Relaxed structures from a DFT study of InGaZnO4 (R3m) with Se on 6.25% of the O sites (3.1×10²¹ cm⁻³); crystal with Ga and Zn in separate layers, periodic array of neutral dopants, site beside 1 Ga and 3 Zn, at the undoped r2SCAN lattice

They can include metastable forms, forms that only their symmetry keeps from distorting, and reference structures, such as a clean host or a free molecule. Many lattices were held, and may come from another functional.

A doped cell (Ga4In4Zn4SeO15), relaxed in r2SCAN on the undoped crystal's lattice:
{"group": "R3m", "cell": {"a": 6.621, "c": 25.765}, "sites": [["Ga", "3a", 0, 0, 0.0637], ["Ga", "9b", 0.0003, 0.5002, 0.068], ["In", "3a", 0, 0, 0.2816], ["In", "9b", 0.0038, 0.5019, 0.2885], ["O", "3a", 0, 0, 0.405], ["O", "3a", 0, 0, 0.5777], ["O", "3a", 0, 0, 0.9924], ["O", "9b", 0.0002, 0.5001, 0.1444], ["O", "9b", 0.0073, 0.5037, 0.3973], ["O", "9b", 0.0107, 0.5054, 0.9923], ["O", "9b", 0.0146, 0.5073, 0.5806], ["Se", "3a", 0, 0, 0.1538], ["Zn", "3a", 0, 0, 0.501], ["Zn", "9b", 0.0517, 0.5259, 0.5068]]}

A doped cell (Ga4In4Zn4SeO15), relaxed in r2SCAN on the undoped crystal's lattice:
{"group": "R3m", "cell": {"a": 6.621, "c": 25.765}, "sites": [["Ga", "3a", 0, 0, 0.5729], ["Ga", "9b", 0.1701, 0.3402, 0.9007], ["In", "3a", 0, 0, 0.7819], ["In", "9b", 0.1732, 0.3464, 0.1241], ["O", "3a", 0, 0, 0.4963], ["O", "3a", 0, 0, 0.6479], ["O", "3a", 0, 0, 0.9035], ["O", "9b", 0.005, 0.5025, 0.0788], ["O", "9b", 0.0087, 0.5043, 0.4941], ["O", "9b", 0.1692, 0.3385, 0.2331], ["O", "9b", 0.1753, 0.3506, 0.9749], ["Se", "3a", 0, 0, 0.066], ["Zn", "3a", 0, 0, 0.9805], ["Zn", "9b", 0.0056, 0.5028, 0.0033]]}
